Crystal record: CoGe3Ni2Si3 (I-4m2)

CoGe3Ni2Si3 was built from CoPt3Ni2Si3 (I-4m2; itself made from NiSi2 by substitution) by replacing Pt by Pd, then replacing Pd by Ge.

VASP relaxed the cell in PBEsol, with PBE PAW potentials (Si, Co, Ni, Ge_d), a 500 eV cutoff, Gaussian smearing of 0.1 eV. A copy was also relaxed with the machine-learned potential PET-OMat-S.

Computing times, on virtual CPUs of a shared Intel Xeon server
Method | k-points | One run
PBEsol (VASP) | 8×8×8 | 92 s on 2 CPUs
r2SCAN (VASP) | 8×8×8 | 7.6 min on 2 CPUs
PET-OMat-S | n/a | under 1 s on 1 CPU
One run is the wall time to compute the 9-atom cell from scratch, at fixed geometry with those k-points, plus any analysis of its bands, orbitals and charges, which differs between methods.

The properties listed below are for a state with no moment on Co or Ni. The density of states is a broadened average over interpolated bands, and can be 20% or more from the value at the Fermi level itself.

Formation energy (eV/atom): PBEsol gives −0.340, PET-OMat-S gives −0.250
Volume per atom (Å³): PBEsol gives 13.83, PET-OMat-S gives 14.23
Bulk modulus (GPa): PET-OMat-S gives 135
Density of states at E_F (states/eV per atom): PBEsol gives 0.24

It has no band gap in PBEsol.

At 0 K, PET-OMat-S finds no imaginary vibration in a supercell of 36 atoms.

The crystal is tetragonal (I-4m2). Its primitive cell in JSON:
{"lattice_angstrom": [[0.0, -3.8905, 0.0], [-3.8905, 0.0, 0.0], [1.9453, -1.9453, -8.2228]], "species": ["Si", "Si", "Si", "Co", "Ni", "Ni", "Ge", "Ge", "Ge"], "fractional": [[0.25, 0.25, 0.5], [0.581, 0.919, 0.8381], [0.919, 0.581, 0.1619], [0.0, 0.0, 0.0], [0.3328, 0.6672, 0.3343], [0.6672, 0.3328, 0.6657], [0.4179, 0.0821, 0.1642], [0.75, 0.75, 0.5], [0.0821, 0.4179, 0.8358]]}